Relaxed structures: Al6AsP5

In Al6AsP5, one P atom in 15 (site 2 of 3) was replaced by Si, S or Ge. All runs used one cell of 36 atoms, in which the atoms and the lattice relaxed.

Al6AsP5 (Cm), relaxed in r2SCAN (VASP):
{"group": "Cm", "cell": {"a": 6.742, "b": 11.679, "c": 6.742, "beta": 109.46}, "sites": [["Al", "2a", 0.1588, 0.5, 0.9972], ["Al", "2a", 0.1691, 0, 0.5081], ["Al", "4b", 0.1666, 0.3335, 0.4996], ["Al", "4b", 0.1694, 0.171, 0.9978], ["As", "2a", 0.0418, 0, 0.1248], ["P", "2a", 0.0419, 0.5, 0.6247], ["P", "4b", 0.0415, 0.1678, 0.6248], ["P", "4b", 0.0417, 0.3337, 0.1254]]}

Si substituting for P (site 2 of 3) in Al6AsP5 (Cm), 1 in 15, relaxed in r2SCAN (VASP):
36
Lattice="-0.0132 8.2555 2.7814 -8.2555 0.0132 -2.7814 0.006 0.006 11.1074" pbc="T T T"
P -6.878 1.383 -1.39
Al -5.511 0.037 0.042
Al -2.801 2.792 0.031
Al -8.233 8.223 0.03
P -4.129 1.405 1.417
As -6.877 4.148 1.388
P -1.387 4.133 1.392
Si -4.149 6.876 1.421
Al -2.716 0.04 2.745
Al -0.029 2.727 2.74
Al -5.464 2.752 2.819
Al -2.732 5.501 2.823
P -6.89 1.401 4.157
P -1.372 1.384 4.172
P -4.117 4.126 4.198
P -6.899 6.908 4.198
P -1.364 6.883 4.198
Al -8.229 2.796 5.525
Al -5.536 5.489 5.532
Al -5.545 0.046 5.564
Al 0.001 0.01 5.556
Al -2.747 2.758 5.556
Al -0.018 5.548 5.601
P -4.142 1.397 6.914
P -6.887 4.138 6.949
P -1.369 4.122 6.939
As -4.133 6.891 6.948
Al -5.505 2.749 8.317
Al -2.723 5.467 8.345
As -1.385 1.371 9.726
P -4.132 4.114 9.686
P -6.911 6.893 9.686
P -1.372 6.87 9.696
Al -5.477 5.547 11.006
Al -2.789 8.236 11.023
Al -0.021 5.507 11.099

Si substituting for P (site 2 of 3) in Al6AsP5 (Cm), 1 in 15, relaxed in PBEsol (VASP):
36
Lattice="-0.0123 8.2545 2.7781 -8.2545 0.0123 -2.7781 0.0035 0.0035 11.1017" pbc="T T T"
P -6.877 1.382 -1.388
Al -5.512 0.036 0.04
Al -2.803 2.793 0.031
Al -8.229 8.22 0.031
P -4.129 1.404 1.415
As -6.877 4.145 1.386
P -1.386 4.134 1.39
Si -4.147 6.876 1.419
Al -2.716 0.039 2.74
Al -0.033 2.723 2.737
Al -5.463 2.749 2.82
Al -2.732 5.499 2.818
P -6.89 1.399 4.156
P -1.374 1.382 4.17
P -4.115 4.126 4.195
P -6.896 6.908 4.195
P -1.364 6.881 4.193
Al -8.227 2.796 5.525
Al -5.537 5.486 5.526
Al -5.548 0.046 5.565
Al -0.001 0.008 5.554
Al -2.748 2.755 5.554
Al -0.019 5.547 5.599
P -4.141 1.396 6.912
P -6.885 4.138 6.948
P -1.369 4.12 6.934
As -4.132 6.89 6.945
Al -5.506 2.744 8.313
Al -2.722 5.462 8.343
As -1.385 1.37 9.72
P -4.135 4.111 9.681
P -6.911 6.888 9.681
P -1.372 6.869 9.69
Al -5.478 5.544 11.005
Al -2.793 8.229 11.021
Al -0.024 5.504 11.091

S substituting for P (site 2 of 3) in Al6AsP5 (Cm), 1 in 15, relaxed in r2SCAN (VASP):
36
Lattice="-0.0043 8.26 2.7353 -8.26 0.0043 -2.7353 -0.0011 -0.0011 10.9444" pbc="T T T"
P -6.869 1.373 -1.377
Al -5.551 0.041 0.041
Al -2.794 2.79 0.029
Al -8.229 8.225 0.029
P -4.12 1.362 1.357
As -6.879 4.141 1.383
P -1.386 4.146 1.359
S -4.132 6.888 1.371
Al -2.724 0.031 2.718
Al -0.027 2.728 2.707
Al -5.478 2.7 2.759
Al -2.718 5.464 2.776
P -6.892 1.379 4.103
P -1.374 1.381 4.106
P -4.134 4.119 4.096
P -6.9 6.885 4.096
P -1.397 6.895 4.093
Al -8.235 2.784 5.439
Al -5.544 5.475 5.443
Al -5.541 0.041 5.492
Al -0.001 0.009 5.473
Al -2.746 2.753 5.473
Al -0.059 5.537 5.494
P -4.149 1.391 6.848
P -6.891 4.129 6.844
P -1.38 4.123 6.838
As -4.136 6.883 6.841
Al -2.747 0.008 8.137
Al -5.51 2.775 8.215
Al -8.244 5.509 8.215
Al -2.718 5.473 8.227
As -1.384 1.371 9.589
P -4.125 4.147 9.582
P -6.873 6.895 9.582
P -1.368 6.866 9.584
Al -5.513 5.506 10.887

S substituting for P (site 2 of 3) in Al6AsP5 (Cm), 1 in 15, relaxed in PBEsol (VASP):
36
Lattice="-0.0047 8.2606 2.7337 -8.2606 0.0047 -2.7337 -0.0013 -0.0013 10.9386" pbc="T T T"
P -6.868 1.375 -1.377
Al -5.55 0.038 0.038
Al -2.796 2.793 0.03
Al -8.228 8.224 0.03
P -4.119 1.36 1.355
As -6.879 4.141 1.386
P -1.385 4.148 1.357
S -4.131 6.889 1.372
Al -2.722 0.033 2.718
Al -0.027 2.728 2.703
Al -5.477 2.695 2.757
Al -2.722 5.465 2.772
P -6.894 1.378 4.1
P -1.372 1.383 4.105
P -4.136 4.117 4.094
P -6.903 6.885 4.094
P -1.4 6.897 4.089
Al -8.236 2.784 5.434
Al -5.548 5.473 5.438
Al -5.543 0.044 5.49
Al -0.002 0.008 5.47
Al -2.747 2.753 5.47
Al -0.065 5.539 5.491
P -4.151 1.394 6.845
P -6.892 4.128 6.841
P -1.382 4.122 6.834
As -4.138 6.883 6.837
Al -2.75 0.005 8.132
Al -5.51 2.778 8.212
Al -8.242 5.51 8.212
Al -2.716 5.473 8.223
As -1.384 1.371 9.586
P -4.124 4.148 9.577
P -6.872 6.896 9.577
P -1.366 6.865 9.579
Al -5.51 5.51 10.884

Ge substituting for P (site 2 of 3) in Al6AsP5 (Cm), 1 in 15, relaxed in r2SCAN (VASP):
36
Lattice="-0.0177 8.2581 2.7842 -8.2581 0.0177 -2.7842 0.0076 0.0076 11.1137" pbc="T T T"
P -6.884 1.389 -1.391
Al -2.804 2.795 0.03
Al -8.24 8.23 0.03
Al -5.522 0.053 0.052
P -4.13 1.412 1.422
P -1.388 4.133 1.393
As -6.878 4.157 1.389
Ge -4.158 6.877 1.434
Al -2.716 0.042 2.746
Al -0.029 2.73 2.742
Al -5.466 2.759 2.822
Al -2.724 5.494 2.836
P -6.893 1.407 4.159
P -1.372 1.386 4.175
P -4.12 4.13 4.205
P -6.905 6.914 4.205
P -1.364 6.887 4.206
Al -8.233 2.802 5.527
Al -5.539 5.495 5.537
Al 0.002 0.012 5.559
Al -5.546 0.051 5.561
Al -2.747 2.76 5.559
Al -0.017 5.551 5.606
P -4.145 1.4 6.916
P -1.369 4.124 6.943
P -6.892 4.143 6.953
As -4.138 6.897 6.953
Al -5.508 2.753 8.32
Al -2.726 5.471 8.345
As -1.388 1.37 9.732
P -4.132 4.116 9.687
P -6.918 6.902 9.687
P -1.376 6.872 9.7
Al -5.486 5.549 10.996
Al -2.788 8.246 11.017
Al -0.024 5.509 11.104

Ge substituting for P (site 2 of 3) in Al6AsP5 (Cm), 1 in 15, relaxed in PBEsol (VASP):
36
Lattice="-0.0133 8.2555 2.7827 -8.2555 0.0133 -2.7827 0.0055 0.0055 11.1143" pbc="T T T"
P -6.878 1.382 -1.39
Al -2.804 2.794 0.031
Al -8.231 8.221 0.031
Al -5.52 0.047 0.053
P -4.129 1.408 1.421
As -6.877 4.148 1.386
P -1.387 4.133 1.392
Ge -4.151 6.874 1.426
Al -2.715 0.041 2.745
Al -0.032 2.724 2.74
Al -5.463 2.754 2.825
Al -2.722 5.492 2.836
P -6.891 1.403 4.159
P -1.373 1.383 4.175
P -4.116 4.127 4.205
P -6.898 6.909 4.205
P -1.361 6.883 4.203
Al -8.227 2.798 5.53
Al -5.537 5.488 5.536
Al -5.548 0.048 5.566
Al 0 0.01 5.56
Al -2.746 2.756 5.56
Al -0.015 5.549 5.607
P -4.142 1.397 6.915
P -1.366 4.12 6.941
P -6.886 4.139 6.956
As -4.133 6.892 6.953
Al -5.506 2.745 8.32
Al -2.721 5.463 8.349
As -1.386 1.371 9.732
P -4.132 4.11 9.686
P -6.915 6.893 9.686
P -1.372 6.869 9.698
Al -5.484 5.541 11
Al -2.786 8.239 11.022
Al -0.025 5.506 11.103
